Relaxed structures: Sc8BiSbTe6

A uniaxial stress strained Sc8BiSbTe6 along [010]. Positive strain is tensile. Indices refer to the conventional cell of the ordered crystal (Fmm2). The atoms and the rest of the lattice relaxed, so that the only stress is the imposed one.

Sc8BiSbTe6 (Fmm2), -2% uniaxial strain along [010], relaxed in r2SCAN:
{"group": "Fmm2", "cell": {"a": 8.485, "b": 13.339, "c": 14.682}, "sites": [["Bi", "4a", 0, 0, 0.6713], ["Sb", "4a", 0, 0, 0.1709], ["Sc", "8c", 0, 0.1237, 0.0076], ["Sc", "8c", 0, 0.125, 0.504], ["Sc", "16e", 0.2446, 0.124, 0.2526], ["Te", "8b", 0.25, 0.25, 0.0867], ["Te", "8c", 0, 0.2475, 0.8382], ["Te", "8d", 0.25, 0, 0.4207]]}

Sc8BiSbTe6 (Fmm2), -2% uniaxial strain along [010], relaxed in PBEsol:
{"group": "Fmm2", "cell": {"a": 8.318, "b": 13.323, "c": 14.397}, "sites": [["Bi", "4a", 0, 0, 0.6712], ["Sb", "4a", 0, 0, 0.1708], ["Sc", "8c", 0, 0.124, 0.007], ["Sc", "8c", 0, 0.1253, 0.5029], ["Sc", "16e", 0.244, 0.1245, 0.2534], ["Te", "8b", 0.25, 0.25, 0.0869], ["Te", "8c", 0, 0.2469, 0.838], ["Te", "8d", 0.2498, 0, 0.9208]]}

Sc8BiSbTe6 (Fmm2), -1% uniaxial strain along [010], relaxed in r2SCAN:
{"group": "Fmm2", "cell": {"a": 8.45, "b": 13.475, "c": 14.624}, "sites": [["Bi", "4a", 0, 0, 0.6713], ["Sb", "4a", 0, 0, 0.171], ["Sc", "8c", 0, 0.1236, 0.0076], ["Sc", "8c", 0, 0.1249, 0.5039], ["Sc", "16e", 0.2446, 0.1239, 0.2526], ["Te", "8b", 0.25, 0.25, 0.0867], ["Te", "8c", 0, 0.2475, 0.8382], ["Te", "8d", 0.25, 0, 0.4207]]}

Sc8BiSbTe6 (Fmm2), -1% uniaxial strain along [010], relaxed in PBEsol:
{"group": "Fmm2", "cell": {"a": 8.281, "b": 13.459, "c": 14.336}, "sites": [["Bi", "4a", 0, 0, 0.6712], ["Sb", "4a", 0, 0, 0.1708], ["Sc", "8c", 0, 0.124, 0.007], ["Sc", "8c", 0, 0.1253, 0.5029], ["Sc", "16e", 0.2439, 0.1245, 0.2534], ["Te", "8b", 0.25, 0.25, 0.0869], ["Te", "8c", 0, 0.2469, 0.8381], ["Te", "8d", 0.2498, 0, 0.9208]]}

Sc8BiSbTe6 (Fmm2), +1% uniaxial strain along [010], relaxed in r2SCAN:
{"group": "Fmm2", "cell": {"a": 8.382, "b": 13.747, "c": 14.51}, "sites": [["Bi", "4a", 0, 0, 0.6712], ["Sb", "4a", 0, 0, 0.171], ["Sc", "8c", 0, 0.1235, 0.0076], ["Sc", "8c", 0, 0.1248, 0.5039], ["Sc", "16e", 0.2445, 0.1238, 0.2526], ["Te", "8b", 0.25, 0.25, 0.0867], ["Te", "8c", 0, 0.2476, 0.8382], ["Te", "8d", 0.2499, 0, 0.4207]]}

Sc8BiSbTe6 (Fmm2), +1% uniaxial strain along [010], relaxed in PBEsol:
{"group": "Fmm2", "cell": {"a": 8.205, "b": 13.731, "c": 14.215}, "sites": [["Bi", "4a", 0, 0, 0.6711], ["Sb", "4a", 0, 0, 0.1709], ["Sc", "8c", 0, 0.1238, 0.0069], ["Sc", "8c", 0, 0.1252, 0.5028], ["Sc", "16e", 0.244, 0.1245, 0.2535], ["Te", "8b", 0.25, 0.25, 0.0869], ["Te", "8c", 0, 0.2471, 0.8382], ["Te", "8d", 0.2499, 0, 0.9207]]}

Sc8BiSbTe6 (Fmm2), +2% uniaxial strain along [010], relaxed in r2SCAN:
{"group": "Fmm2", "cell": {"a": 8.347, "b": 13.884, "c": 14.453}, "sites": [["Bi", "4a", 0, 0, 0.6712], ["Sb", "4a", 0, 0, 0.171], ["Sc", "8c", 0, 0.1234, 0.0076], ["Sc", "8c", 0, 0.1248, 0.5038], ["Sc", "16e", 0.2444, 0.1237, 0.2526], ["Te", "8b", 0.25, 0.25, 0.0868], ["Te", "8c", 0, 0.2476, 0.8382], ["Te", "8d", 0.2499, 0, 0.4207]]}

Sc8BiSbTe6 (Fmm2), +2% uniaxial strain along [010], relaxed in PBEsol:
{"group": "Fmm2", "cell": {"a": 8.167, "b": 13.867, "c": 14.154}, "sites": [["Bi", "4a", 0, 0, 0.6711], ["Sb", "4a", 0, 0, 0.1709], ["Sc", "8c", 0, 0.1237, 0.0068], ["Sc", "8c", 0, 0.1252, 0.5028], ["Sc", "16e", 0.2441, 0.1244, 0.2536], ["Te", "8b", 0.25, 0.25, 0.0869], ["Te", "8c", 0, 0.2471, 0.8382], ["Te", "8d", 0.25, 0, 0.9206]]}

Sc8BiSbTe6 (Fmm2), +2% uniaxial strain along [010], other dimensions held, relaxed in r2SCAN:
{"group": "Fmm2", "cell": {"a": 8.416, "b": 13.884, "c": 14.566}, "sites": [["Bi", "4a", 0, 0, 0.6712], ["Sb", "4a", 0, 0, 0.171], ["Sc", "8c", 0, 0.1233, 0.0078], ["Sc", "8c", 0, 0.1247, 0.504], ["Sc", "16e", 0.2444, 0.1236, 0.2524], ["Te", "8b", 0.25, 0.25, 0.0867], ["Te", "8c", 0, 0.2477, 0.8383], ["Te", "8d", 0.2499, 0, 0.4207]]}

Sc8BiSbTe6 (Fmm2), +2% uniaxial strain along [010], other dimensions held, relaxed in PBEsol:
{"group": "Fmm2", "cell": {"a": 8.243, "b": 13.867, "c": 14.275}, "sites": [["Bi", "4a", 0, 0, 0.6711], ["Sb", "4a", 0, 0, 0.1709], ["Sc", "8c", 0, 0.1237, 0.007], ["Sc", "8c", 0, 0.1251, 0.5029], ["Sc", "16e", 0.2439, 0.1243, 0.2534], ["Te", "8b", 0.25, 0.25, 0.0868], ["Te", "8c", 0, 0.2471, 0.8382], ["Te", "8d", 0.25, 0, 0.9207]]}
